Ga2Te5 (C2/m)

Ga2Te5 was built from Ga2Se5 (C2/m) by replacing Se by Te.

Method
We optimised the atoms and lattice with plane-wave r2SCAN+D3(BJ) in our DFT code, keeping the symmetry. For comparison we relaxed it with the hybrid HSE06+D3(BJ) (our DFT code) and rVV10 (our DFT code).

Computing times, on virtual CPUs of a shared AMD EPYC server
Method | k-points | One run
r2SCAN+D3(BJ) (our DFT code) | 7×7×7 | 2.8 min on 1 CPU
r2SCAN+D3(BJ) (VASP) | 7×7×7 | not given
rVV10 (our DFT code) | 7×7×7 | 1.9 min on 1 CPU
r2SCAN+D4 (our DFT code) | 7×7×7 | 1.7 min on 1 CPU
DD-RSH-CAM (our DFT code) | 4×4×4 | 86 s on 2 CPUs
HSE06+D3(BJ) (our DFT code) | 4×4×4 | 82 s on 2 CPUs
One run is the wall time to compute the 7-atom cell from scratch, at fixed geometry with those k-points, plus any analysis of its bands, orbitals and charges, which differs between methods. One run of DD-RSH-CAM (our DFT code) leaves out the run for its permittivity. Semilocal runs correct the energies, forces and stresses of HSE06+D3(BJ) (our DFT code) for a coarse k-mesh, and a single run's time leaves them out.

Spin-orbit coupling is left out of the properties listed below, though the crystal holds Te. HSE06+D3(BJ) (our DFT code): In tests on layered crystals, this functional made a layer's own lattice about 1% too small, and put the layers about 3% too close. The HSE06+D3(BJ) k-mesh is coarse, which can put its gap about 0.05 eV off.

Structure
data_Ga2Te5
_symmetry_space_group_name_H-M 'C2/m'
_symmetry_Int_Tables_number 12
_cell_length_a 13.381
_cell_length_b 4.172
_cell_length_c 9.969
_cell_angle_alpha 90
_cell_angle_beta 126.17
_cell_angle_gamma 90
loop_
_atom_site_label
_atom_site_fract_x
_atom_site_fract_y
_atom_site_fract_z
Ga1 0.3771 0 0.5955
Te1 0 0 0
Te2 0.1817 0 0.6076
Te3 0.4092 0 0.1228

Properties
Property | r2SCAN+D3(BJ) | HSE06+D3(BJ) | rVV10
Band gap (eV) | 0.55 | 0.54 | 0.33
Formation energy (eV/atom) | −0.282 | −0.271 | −0.208
Volume per atom (Å³) | 32.09 | 29.35 | 32.96
Bulk modulus (GPa) | 20 | 28 | 23

In r2SCAN+D3(BJ) the gap is indirect; the valence edge is mainly Te p; the conduction edge is mainly Te p and Ga s. The hybrid DD-RSH-CAM in our DFT code disagrees on the band gap, giving 0.83 eV. SCAN+rVV10 in the program VASP has no result, as its relaxation didn't settle in 14 steps.

Experiment
A sample of this composition has been made, with a cell that fits I4/m (quoted by Materials Cloud (n.d.)).

Stability
At 0 K, rVV10 finds no imaginary vibration at the zone centre.